Relaxed structures: YScInN3

Shear strain was applied to YScInN3 between [11-20] and [1-100]. The strain is the decrease of the right angle between them, in hundredths of a radian. Only the atoms relaxed in the strained cells.

YScInN3 (P3m1), relaxed in PBE (VASP):
{"group": "P3m1", "cell": {"a": 3.357, "c": 8.045}, "sites": [["In", "1b", "1/3", "2/3", 0.671], ["N", "1a", 0, 0, 0.5048], ["N", "1b", "1/3", "2/3", 0.1561], ["N", "1c", "2/3", "1/3", 0.8441], ["Sc", "1a", 0, 0, 0.9925], ["Y", "1c", "2/3", "1/3", 0.3314]]}

YScInN3 (P3m1), relaxed in vdW-DF2 (SIESTA):
{"group": "P3m1", "cell": {"a": 3.433, "c": 8.237}, "sites": [["In", "1b", "1/3", "2/3", 0.6705], ["N", "1a", 0, 0, 0.502], ["N", "1b", "1/3", "2/3", 0.1567], ["N", "1c", "2/3", "1/3", 0.8486], ["Sc", "1a", 0, 0, 0.993], ["Y", "1c", "2/3", "1/3", 0.3293]]}

YScInN3 (P3m1), +1.5% shear strain between [11-20] and [1-100], relaxed in PBE (VASP):
6
Lattice="1.7002 2.9196 0 1.6566 -2.8944 0 0 0 -8.0451" pbc="T T T"
Sc 0.005 0.001 -7.985
N 1.681 0.982 -6.791
In 1.675 -0.956 -5.398
N 0.006 0 -4.061
Y 1.684 0.981 -2.666
N 1.662 -0.957 -1.256

YScInN3 (P3m1), +1.5% shear strain between [11-20] and [1-100], relaxed in r2SCAN (VASP):
6
Lattice="1.6915 2.9047 0 1.6481 -2.8796 0 0 0 -8.0193" pbc="T T T"
Sc 0.002 0.001 -7.958
N 1.673 0.977 -6.753
In 1.667 -0.952 -5.384
N 0.007 0 -4.061
Y 1.676 0.976 -2.663
N 1.654 -0.952 -1.249

YScInN3 (P3m1), +1.5% shear strain between [11-20] and [1-100], relaxed in vdW-DF2 (SIESTA):
6
Lattice="1.739 2.9862 0 1.6944 -2.9605 0 0 0 -8.2369" pbc="T T T"
Sc 0.011 0.002 -8.179
N 1.718 1.004 -6.99
In 1.714 -0.978 -5.522
N 0.005 0 -4.135
Y 1.721 1.004 -2.712
N 1.696 -0.979 -1.291

YScInN3 (P3m1), +3% shear strain between [11-20] and [1-100], relaxed in PBE (VASP):
6
Lattice="1.722 2.9322 0 1.6348 -2.8818 0 0 0 -8.0451" pbc="T T T"
Sc 0.01 0.003 -7.984
N 1.684 0.994 -6.792
In 1.673 -0.943 -5.397
N 0.012 -0.001 -4.062
Y 1.69 0.993 -2.666
N 1.644 -0.946 -1.257

YScInN3 (P3m1), +3% shear strain between [11-20] and [1-100], relaxed in r2SCAN (VASP):
6
Lattice="1.7132 2.9172 0 1.6264 -2.8671 0 0 0 -8.0193" pbc="T T T"
Sc 0.006 0.001 -7.957
N 1.676 0.989 -6.754
In 1.664 -0.939 -5.383
N 0.013 0 -4.061
Y 1.682 0.989 -2.663
N 1.638 -0.94 -1.249

YScInN3 (P3m1), +3% shear strain between [11-20] and [1-100], relaxed in vdW-DF2 (SIESTA):
6
Lattice="1.7613 2.9991 0 1.6721 -2.9476 0 0 0 -8.2369" pbc="T T T"
Sc 0.022 0.005 -8.178
N 1.72 1.016 -6.991
In 1.713 -0.964 -5.521
N 0.011 -0.001 -4.135
Y 1.726 1.015 -2.712
N 1.675 -0.969 -1.292

YScInN3 (P3m1), +4.5% shear strain between [11-20] and [1-100], relaxed in PBE (VASP):
6
Lattice="1.7438 2.9448 0 1.613 -2.8692 0 0 0 -8.0451" pbc="T T T"
Sc 0.016 0.007 -7.983
N 1.687 1.006 -6.793
In 1.67 -0.93 -5.396
N 0.018 -0.001 -4.062
Y 1.696 1.004 -2.665
N 1.627 -0.935 -1.258

YScInN3 (P3m1), +4.5% shear strain between [11-20] and [1-100], relaxed in r2SCAN (VASP):
6
Lattice="1.7349 2.9297 0 1.6047 -2.8546 0 0 0 -8.0193" pbc="T T T"
Sc 0.01 0.004 -7.957
N 1.679 1.001 -6.755
In 1.661 -0.926 -5.383
N 0.019 0 -4.061
Y 1.688 1 -2.662
N 1.622 -0.929 -1.25

YScInN3 (P3m1), +4.5% shear strain between [11-20] and [1-100], relaxed in vdW-DF2 (SIESTA):
6
Lattice="1.7836 3.012 0 1.6498 -2.9347 0 0 0 -8.2369" pbc="T T T"
Sc 0.033 0.013 -8.176
N 1.722 1.028 -6.993
In 1.712 -0.95 -5.52
N 0.015 -0.004 -4.136
Y 1.73 1.026 -2.71
N 1.654 -0.96 -1.294
